Computed properties of CoMn2VO6 (R3)

This crystal was modelled from MgMn2NbO6 (P1) by replacing Mg by Co, then replacing Nb by V.

The geometry is from PBEsol (our DFT code, 420 eV cutoff) under symmetry constraints. Single-point runs followed with r2SCAN (VASP). Values from the machine-learned potential SevenNet-0 follow a separate relaxation.

Computing times, on virtual CPUs of a shared AMD EPYC server
Method | k-points | One run
PBEsol (our DFT code) | 8×9×7 | 2.3 min on 2 CPUs
r2SCAN (VASP) | 8×9×7 | not given
HSE06 (VASP) | 4×5×4 | not given
SevenNet-0 | n/a | under 1 s on 1 CPU
One run is the wall time to compute the 10-atom cell from scratch, at fixed geometry with those k-points, plus any analysis of its bands, orbitals and charges, which differs between methods.

PBEsol often misses the gap of magnetic compounds like this one. Bulk CoMn2VO6 was computed with one antiparallel order, which can lower its symmetry. At its relaxed geometry under PBEsol, the parallel order ends about 30 meV per magnetic atom higher, and no other order was tried.

The crystal is trigonal (R3). Its primitive cell in POSCAR format:
CoMn2VO6
1.0
4.8358 0.0599 -0.0543
2.3672 4.2167 0.0778
0.019 2.6767 4.6754
O Co Mn V
6 1 2 1
Direct
0.1288 0.0784 0.3276
0.3096 0.099 0.8055
0.4355 0.445 0.3276
0.6008 0.4745 0.8055
0.8021 0.7717 0.3276
0.9341 0.7658 0.8055
0.0188 0.9717 0.0175
0.2132 0.5829 0.6008
0.7165 0.5763 0.1107
0.5196 0.9703 0.5197

At 0 K, PBEsol finds no imaginary vibration at the zone centre.

Property | Method and value
Spin moment per atom (μB) | r2SCAN gives 0.20
Volume per atom (Å³) | SevenNet-0 gives 10.76
Bulk modulus (GPa) | SevenNet-0 gives 113

The hybrid HSE06 in our DFT code has no result, as its electronic state failed the program's own checks. PBEsol+DMFT in the program w2dynamics has no result, as it moved more charge than its fixed density allows.